Relaxed structures: CoCuAl

One point defect at a time was put into CoCuAl: Co vacancy; Cu-on-Co antisite. The perfect cell has 24 atoms. Its lattice was held, and the atoms relaxed.

CoCuAl (P21/m), spin-polarized, relaxed in r2SCAN:
{"group": "P2_1/m", "cell": {"a": 3.884, "b": 3.129, "c": 6.32, "beta": 107.35}, "sites": [["Al", "2e", 0.1005, 0.75, 0.6914], ["Co", "2e", 0.2518, 0.25, 0.0036], ["Cu", "2e", 0.4135, 0.75, 0.3387]]}

CoCuAl (P21/m), spin-polarized, relaxed in PBEsol:
{"group": "P2_1/m", "cell": {"a": 3.978, "b": 2.975, "c": 6.292, "beta": 105.04}, "sites": [["Al", "2e", 0.1439, 0.75, 0.7009], ["Co", "2e", 0.2513, 0.25, 0.0091], ["Cu", "2e", 0.3693, 0.75, 0.3412]]}

A neutral Co vacancy in CoCuAl (P21/m), 24-atom cell, spin-polarized, relaxed in r2SCAN:
23
Lattice="2.9515 0 -5.6285 3.8329 -6.2586 0.6297 -3.8329 -6.2586 -0.6297" pbc="T T T"
Co 1.993 -10.17 -5.772
Co 1.992 -7.056 -5.762
Co 5.825 -7.026 -5.133
Al -0.245 -7.01 -4.206
Al -0.225 -3.912 -4.25
Cu 1.69 -5.446 -3.881
Cu 1.69 -2.378 -3.881
Cu 1.635 -11.713 -3.797
Cu 1.635 -8.627 -3.797
Al 3.592 -3.912 -3.712
Al 3.588 -7.072 -3.577
Al -0.648 -8.617 -2.007
Cu 1.277 -10.17 -1.868
Cu 1.304 -7.041 -1.901
Cu 1.322 -3.912 -1.93
Cu 1.304 -0.783 -1.901
Al -0.684 -5.355 -1.8
Al -0.684 -2.469 -1.8
Al 3.185 -5.465 -1.377
Co -2.887 -5.526 -0.483
Co 0.945 -8.556 0.147
Co 0.992 -5.549 0.122
Co 0.992 -2.274 0.122

A neutral Co vacancy in CoCuAl (P21/m), 24-atom cell, spin-polarized, relaxed in PBEsol:
23
Lattice="3.1625 0 -5.6946 3.9402 -5.9497 0.5496 -3.9402 -5.9497 -0.5496" pbc="T T T"
Co 2.197 -9.668 -5.786
Co 2.156 -6.834 -5.745
Co 6.097 -6.553 -5.195
Al -0.02 -6.689 -4.257
Al -0.038 -3.719 -4.297
Cu 1.981 -5.104 -4.003
Cu 1.981 -2.333 -4.003
Al 3.994 -3.719 -3.816
Cu 1.933 -11.126 -3.722
Cu 1.933 -8.211 -3.722
Al 3.92 -6.698 -3.707
Al -0.759 -8.199 -1.993
Cu 1.233 -6.65 -1.977
Cu 1.228 -3.719 -2.007
Cu 1.233 -0.788 -1.977
Cu 1.218 -9.668 -1.87
Al -0.817 -5.121 -1.676
Al 3.181 -5.187 -1.443
Al 3.124 -8.265 -1.126
Co -2.968 -5.258 -0.447
Co 0.972 -8.129 0.102
Co 0.996 -5.255 0.053
Co 0.996 -2.182 0.053

A neutral Cu-on-Co antisite in CoCuAl (P21/m), 24-atom cell, spin-polarized, relaxed in r2SCAN:
24
Lattice="2.9515 0 -5.6285 3.8329 -6.2586 0.6297 -3.8329 -6.2586 -0.6297" pbc="T T T"
Co 1.992 -10.17 -5.772
Co 1.987 -7.026 -5.769
Cu 1.977 -3.912 -5.704
Co 5.82 -7.055 -5.139
Al -0.219 -3.912 -4.289
Al -0.231 -7.043 -4.237
Cu 1.664 -11.717 -3.78
Cu 1.664 -8.624 -3.78
Cu 1.66 -5.47 -3.756
Cu 1.66 -2.353 -3.756
Al 3.615 -3.912 -3.686
Al 3.602 -7.039 -3.608
Al -0.659 -8.61 -2.003
Al -0.652 -5.468 -1.983
Cu 1.295 -7.055 -1.885
Cu 1.295 -0.768 -1.885
Cu 1.284 -10.17 -1.839
Cu 1.288 -3.912 -1.838
Al 3.181 -8.614 -1.354
Al 3.174 -5.472 -1.373
Co -2.891 -5.534 -0.496
Co 0.942 -8.547 0.134
Co 0.984 -5.538 0.128
Co 0.984 -2.285 0.128

A neutral Cu-on-Co antisite in CoCuAl (P21/m), 24-atom cell, spin-polarized, relaxed in PBEsol:
24
Lattice="3.1625 0 -5.6946 3.9402 -5.9497 0.5496 -3.9402 -5.9497 -0.5496" pbc="T T T"
Co 2.185 -9.668 -5.791
Co 2.178 -6.716 -5.766
Cu 2.176 -3.719 -5.715
Co 6.118 -6.671 -5.217
Al 0.012 -6.691 -4.275
Al 0.003 -3.719 -4.311
Cu 1.967 -11.142 -3.771
Cu 1.967 -8.195 -3.771
Cu 1.97 -5.199 -3.763
Al 3.984 -3.719 -3.801
Cu 1.97 -2.238 -3.763
Al 3.952 -6.696 -3.726
Al -0.796 -8.186 -1.958
Cu 1.197 -6.703 -1.956
Cu 1.197 -0.734 -1.956
Cu 1.193 -9.668 -1.912
Al -0.799 -5.218 -1.93
Cu 1.187 -3.719 -1.906
Al 3.142 -8.168 -1.381
Al 3.144 -5.201 -1.408
Co -2.963 -5.246 -0.471
Co 0.977 -8.141 0.078
Co 0.994 -5.276 0.068
Co 0.994 -2.161 0.068
